Relaxed structures: MnCoGe

In MnCoGe, every Co atom was replaced by Ni, Ru or Pt. Each began in the structure of MnCoGe, and the atoms and the lattice relaxed within its symmetry.

MnCoGe (P63/mmc), spin-polarized, relaxed in PBEsol (VASP):
{"group": "P6_3/mmc", "cell": {"a": 4.023, "c": 5.022}, "sites": [["Co", "2c", "1/3", "2/3", 0.25], ["Ge", "2d", "1/3", "2/3", 0.75], ["Mn", "2a", 0, 0, 0]]}

MnCoGe (P63/mmc), spin-polarized, relaxed in LDA (our DFT code):
{"group": "P6_3/mmc", "cell": {"a": 3.975, "c": 4.947}, "sites": [["Co", "2c", "1/3", "2/3", 0.25], ["Ge", "2d", "1/3", "2/3", 0.75], ["Mn", "2a", 0, 0, 0]]}

MnNiGe (P63/mmc), spin-polarized, relaxed in PBEsol (VASP):
{"group": "P6_3/mmc", "cell": {"a": 4.011, "c": 5.163}, "sites": [["Ge", "2d", "1/3", "2/3", 0.75], ["Mn", "2a", 0, 0, 0], ["Ni", "2c", "1/3", "2/3", 0.25]]}

MnNiGe (P63/mmc), spin-polarized, relaxed in LDA (our DFT code):
{"group": "P6_3/mmc", "cell": {"a": 3.957, "c": 5.089}, "sites": [["Ge", "2d", "1/3", "2/3", 0.75], ["Mn", "2a", 0, 0, 0], ["Ni", "2c", "1/3", "2/3", 0.25]]}

MnNiGe (P63/mmc), spin-polarized, relaxed in r2SCAN (our DFT code) (doubtful):
{"group": "P6_3/mmc", "cell": {"a": 4.058, "c": 5.51}, "sites": [["Ge", "2d", "1/3", "2/3", 0.75], ["Mn", "2a", 0, 0, 0], ["Ni", "2c", "1/3", "2/3", 0.25]]}

MnRuGe (P63/mmc), spin-polarized, unstable to distortion according to a learned potential, relaxed in LDA (our DFT code):
{"group": "P6_3/mmc", "cell": {"a": 4.196, "c": 5.035}, "sites": [["Ge", "2d", "1/3", "2/3", 0.75], ["Mn", "2a", 0, 0, 0], ["Ru", "2c", "1/3", "2/3", 0.25]]}

MnRuGe (P63/mmc), spin-polarized, unstable to distortion according to a learned potential, relaxed in r2SCAN (our DFT code) (doubtful):
{"group": "P6_3/mmc", "cell": {"a": 4.261, "c": 5.374}, "sites": [["Ge", "2d", "1/3", "2/3", 0.75], ["Mn", "2a", 0, 0, 0], ["Ru", "2c", "1/3", "2/3", 0.25]]}

MnPtGe (P63/mmc), spin-polarized, unstable to distortion according to a learned potential, relaxed in PBEsol (VASP) (doubtful):
{"group": "P6_3/mmc", "cell": {"a": 4.28, "c": 5.467}, "sites": [["Ge", "2d", "1/3", "2/3", 0.75], ["Mn", "2a", 0, 0, 0], ["Pt", "2c", "1/3", "2/3", 0.25]]}

MnPtGe (P63/mmc), spin-polarized, unstable to distortion according to a learned potential, relaxed in LDA (our DFT code) (doubtful):
{"group": "P6_3/mmc", "cell": {"a": 4.231, "c": 5.374}, "sites": [["Ge", "2d", "1/3", "2/3", 0.75], ["Mn", "2a", 0, 0, 0], ["Pt", "2c", "1/3", "2/3", 0.25]]}

MnPtGe (P63/mmc), spin-polarized, unstable to distortion according to a learned potential, relaxed in r2SCAN (our DFT code) (doubtful):
{"group": "P6_3/mmc", "cell": {"a": 4.304, "c": 5.818}, "sites": [["Ge", "2d", "1/3", "2/3", 0.75], ["Mn", "2a", 0, 0, 0], ["Pt", "2c", "1/3", "2/3", 0.25]]}

MnRuGe (P63/mmc), held on the lattice of MnCoGe, spin-polarized, relaxed in PBEsol (VASP):
{"group": "P6_3/mmc", "cell": {"a": 4.023, "c": 5.022}, "sites": [["Ge", "2d", "1/3", "2/3", 0.75], ["Mn", "2a", 0, 0, 0], ["Ru", "2c", "1/3", "2/3", 0.25]]}

MnRuGe (P63/mmc), held on the lattice of MnCoGe, spin-polarized, relaxed in LDA (our DFT code):
{"group": "P6_3/mmc", "cell": {"a": 3.975, "c": 4.947}, "sites": [["Ge", "2d", "1/3", "2/3", 0.75], ["Mn", "2a", 0, 0, 0], ["Ru", "2c", "1/3", "2/3", 0.25]]}

MnRuGe (P63/mmc), held on the lattice of MnCoGe, spin-polarized, relaxed in r2SCAN (our DFT code) (doubtful):
{"group": "P6_3/mmc", "cell": {"a": 4.067, "c": 5.335}, "sites": [["Ge", "2d", "1/3", "2/3", 0.75], ["Mn", "2a", 0, 0, 0], ["Ru", "2c", "1/3", "2/3", 0.25]]}
